Relaxed structures: Mn3InC

Superlattices of Mn3InC and Mn3GaC were built with (111) interfaces. Each has n planes of In and then n of Ga, and n was varied. Each stands free: its atoms and lattice relaxed, so the two kinds of layer share one in-plane lattice. The two pure crystals are given unstrained, in the same structure.

Mn3InC (Pm-3m), spin-polarized, relaxed in LDA (GPAW):
{"group": "Pm-3m", "cell": {"a": 3.82}, "sites": [["C", "1a", 0, 0, 0], ["In", "1b", 0.5, 0.5, 0.5], ["Mn", "3d", 0, 0, 0.5]]}

Mn6InGaC2 (Fm-3m), 1 + 1 superlattice, spin-polarized, relaxed in LDA (GPAW):
{"group": "Fm-3m", "cell": {"a": 7.551}, "sites": [["C", "8c", 0.25, 0.25, 0.25], ["Ga", "4a", 0, 0, 0], ["In", "4b", 0, 0, 0.5], ["Mn", "24d", 0, 0.25, 0.25]]}

Mn3GaC (Pm-3m), spin-polarized, relaxed in LDA (GPAW):
{"group": "Pm-3m", "cell": {"a": 3.728}, "sites": [["C", "1a", 0, 0, 0], ["Ga", "1b", 0.5, 0.5, 0.5], ["Mn", "3d", 0, 0, 0.5]]}
